Relaxed structures: Sr2Ag2Ga

Films of Sr2Ag2Ga with (100) faces were cut to different thicknesses. Each has the bulk's composition, and bare surfaces. Indices refer to the conventional cell of the ordered crystal (C2/c). The in-plane lattice was held at the bulk's, and all atoms relaxed.

Sr2Ag2Ga (C2/c), relaxed in PBEsol:
{"group": "C2/c", "cell": {"a": 10.239, "b": 6.04, "c": 8.499, "beta": 102.69}, "sites": [["Ag", "8f", 0.127, 0.3724, 0.4988], ["Ga", "4e", 0, 0.3556, 0.75], ["Sr", "8f", 0.1516, 0.1315, 0.1527]]}

The (100) surface of Sr2Ag2Ga (C2/c), 5.0 Å film, relaxed in r2SCAN:
10
Lattice="8.6266 0 0 0 6.0953 0 0 0 16.0294" pbc="T T F"
Sr 2.099 2.184 6.403
Sr 6.412 3.911 6.403
Ag 5.139 0.895 6.886
Ag 0.825 5.2 6.886
Ga 7.612 0.843 8.015
Ga 3.299 5.253 8.015
Ag 1.459 0.895 9.143
Ag 5.772 5.2 9.143
Sr 4.499 2.184 9.626
Sr 0.186 3.911 9.626

The (100) surface of Sr2Ag2Ga (C2/c), 5.0 Å film, relaxed in PBEsol:
10
Lattice="8.5007 0 0 0 6.0395 0 0 0 16.0294" pbc="T T F"
Sr 2.057 2.167 6.425
Sr 6.307 3.873 6.425
Ag 5.058 0.883 6.892
Ag 0.808 5.156 6.892
Ga 7.501 0.848 8.015
Ga 3.251 5.191 8.015
Ag 1.443 0.883 9.138
Ag 5.693 5.156 9.138
Sr 4.444 2.167 9.604
Sr 0.194 3.873 9.604

The (100) surface of Sr2Ag2Ga (C2/c), 10.0 Å film, relaxed in r2SCAN:
20
Lattice="8.6266 0 0 0 6.0953 0 0 0 21.0243" pbc="T T F"
Sr 2.116 2.183 6.352
Sr 6.429 3.913 6.352
Ag 5.18 0.779 6.872
Ag 0.867 5.316 6.872
Ga 7.652 0.9 7.924
Ga 3.338 5.196 7.924
Ag 1.483 0.832 9.277
Ag 5.797 5.263 9.277
Sr 4.484 2.271 9.505
Sr 0.17 3.824 9.505
Sr 7.569 0.776 11.519
Sr 3.256 5.319 11.519
Ag 1.943 2.215 11.747
Ag 6.257 3.88 11.747
Ga 4.402 2.148 13.101
Ga 0.088 3.947 13.101
Ag 6.873 2.269 14.153
Ag 2.56 3.827 14.153
Sr 1.311 0.865 14.673
Sr 5.624 5.23 14.673

The (100) surface of Sr2Ag2Ga (C2/c), 10.0 Å film, relaxed in PBEsol:
20
Lattice="8.5007 0 0 0 6.0395 0 0 0 21.0243" pbc="T T F"
Sr 2.08 2.16 6.398
Sr 6.33 3.879 6.398
Ag 5.111 0.789 6.888
Ag 0.86 5.251 6.888
Ga 7.543 0.867 7.958
Ga 3.292 5.173 7.958
Ag 1.458 0.827 9.287
Ag 5.709 5.212 9.287
Sr 4.42 2.252 9.514
Sr 0.17 3.788 9.514
Sr 7.457 0.768 11.51
Sr 3.207 5.272 11.51
Ag 1.918 2.192 11.737
Ag 6.169 3.847 11.737
Ga 4.335 2.153 13.066
Ga 0.084 3.886 13.066
Ag 6.767 2.231 14.136
Ag 2.516 3.809 14.136
Sr 1.296 0.859 14.626
Sr 5.547 5.18 14.626

The (100) surface of Sr2Ag2Ga (C2/c), 15.0 Å film, relaxed in r2SCAN:
30
Lattice="8.6266 0 0 0 6.0953 0 0 0 26.0192" pbc="T T F"
Sr 2.124 2.191 6.353
Sr 6.438 3.904 6.353
Ag 5.182 0.755 6.867
Ag 0.869 5.341 6.867
Ga 7.641 0.927 7.895
Ga 3.328 5.168 7.895
Ag 1.474 0.852 9.271
Ag 5.787 5.243 9.271
Sr 4.487 2.251 9.492
Sr 0.174 3.844 9.492
Sr 7.567 0.789 11.479
Sr 3.254 5.307 11.479
Ag 1.967 2.297 11.746
Ag 6.28 3.799 11.746
Ga 4.441 2.127 13.01
Ga 0.128 3.968 13.01
Ag 6.915 2.297 14.273
Ag 2.602 3.799 14.273
Sr 1.315 0.789 14.54
Sr 5.628 5.307 14.54
Sr 4.395 2.251 16.528
Sr 0.082 3.844 16.528
Ag 7.408 0.852 16.748
Ag 3.095 5.243 16.748
Ga 1.241 0.927 18.124
Ga 5.554 5.168 18.124
Ag 3.7 0.755 19.152
Ag 8.013 5.341 19.152
Sr 6.758 2.191 19.667
Sr 2.444 3.904 19.667

The (100) surface of Sr2Ag2Ga (C2/c), 15.0 Å film, relaxed in PBEsol:
30
Lattice="8.5007 0 0 0 6.0395 0 0 0 26.0192" pbc="T T F"
Sr 2.079 2.171 6.426
Sr 6.33 3.868 6.426
Ag 5.102 0.764 6.909
Ag 0.852 5.276 6.909
Ga 7.526 0.893 7.963
Ga 3.276 5.147 7.963
Ag 1.447 0.845 9.31
Ag 5.698 5.194 9.31
Sr 4.423 2.232 9.529
Sr 0.173 3.807 9.529
Sr 7.456 0.781 11.497
Sr 3.206 5.258 11.497
Ag 1.947 2.262 11.757
Ag 6.198 3.777 11.757
Ga 4.376 2.135 13.01
Ga 0.126 3.905 13.01
Ag 6.805 2.262 14.262
Ag 2.555 3.777 14.262
Sr 1.296 0.781 14.522
Sr 5.546 5.258 14.522
Sr 4.329 2.232 16.491
Sr 0.079 3.807 16.491
Ag 7.305 0.845 16.709
Ag 3.055 5.194 16.709
Ga 1.226 0.893 18.056
Ga 5.477 5.147 18.056
Ag 3.65 0.764 19.11
Ag 7.9 5.276 19.11
Sr 6.673 2.171 19.593
Sr 2.423 3.868 19.593

The (100) surface of Sr2Ag2Ga (C2/c), 20.0 Å film, relaxed in r2SCAN:
40
Lattice="8.6266 0 0 0 6.0953 0 0 0 31.014" pbc="T T F"
Sr 2.108 2.196 6.32
Sr 6.422 3.9 6.32
Ag 5.156 0.75 6.834
Ag 0.843 5.345 6.834
Ga 7.622 0.936 7.863
Ga 3.309 5.159 7.863
Ag 1.464 0.845 9.235
Ag 5.777 5.25 9.235
Sr 4.473 2.255 9.457
Sr 0.16 3.84 9.457
Sr 7.554 0.792 11.445
Sr 3.241 5.303 11.445
Ag 1.954 2.295 11.711
Ag 6.267 3.8 11.711
Ga 4.426 2.138 12.992
Ga 0.112 3.957 12.992
Ag 6.911 2.278 14.259
Ag 2.597 3.818 14.259
Sr 1.308 0.805 14.511
Sr 5.622 5.29 14.511
Sr 4.402 2.243 16.503
Sr 0.089 3.853 16.503
Ag 7.427 0.77 16.755
Ag 3.113 5.325 16.755
Ga 1.285 0.91 18.022
Ga 5.598 5.186 18.022
Ag 3.757 0.753 19.303
Ag 8.07 5.343 19.303
Sr 6.783 2.255 19.569
Sr 2.47 3.84 19.569
Sr 1.238 0.792 21.557
Sr 5.551 5.303 21.557
Ag 4.247 2.202 21.779
Ag 8.561 3.893 21.779
Ga 6.716 2.112 23.151
Ga 2.402 3.984 23.151
Ag 0.555 2.297 24.18
Ag 4.868 3.798 24.18
Sr 3.603 0.852 24.694
Sr 7.916 5.243 24.694

The (100) surface of Sr2Ag2Ga (C2/c), 20.0 Å film, relaxed in PBEsol:
40
Lattice="8.5007 0 0 0 6.0395 0 0 0 31.014" pbc="T T F"
Sr 2.06 2.176 6.422
Sr 6.311 3.864 6.422
Ag 5.074 0.758 6.905
Ag 0.824 5.281 6.905
Ga 7.504 0.904 7.959
Ga 3.254 5.135 7.959
Ag 1.434 0.84 9.301
Ag 5.684 5.2 9.301
Sr 4.406 2.236 9.521
Sr 0.156 3.804 9.521
Sr 7.442 0.782 11.493
Sr 3.192 5.257 11.493
Ag 1.932 2.268 11.752
Ag 6.182 3.771 11.752
Ga 4.359 2.138 13.018
Ga 0.109 3.901 13.018
Ag 6.8 2.246 14.278
Ag 2.55 3.793 14.278
Sr 1.291 0.796 14.522
Sr 5.542 5.243 14.522
Sr 4.336 2.224 16.492
Sr 0.086 3.816 16.492
Ag 7.328 0.773 16.736
Ag 3.077 5.266 16.736
Ga 1.268 0.881 17.996
Ga 5.519 5.158 17.996
Ag 3.696 0.752 19.263
Ag 7.946 5.288 19.263
Sr 6.686 2.237 19.521
Sr 2.435 3.802 19.521
Sr 1.221 0.784 21.493
Sr 5.471 5.255 21.493
Ag 4.193 2.18 21.713
Ag 8.444 3.86 21.713
Ga 6.624 2.116 23.055
Ga 2.374 3.924 23.055
Ag 0.553 2.261 24.109
Ag 4.804 3.778 24.109
Sr 3.567 0.844 24.593
Sr 7.818 5.195 24.593
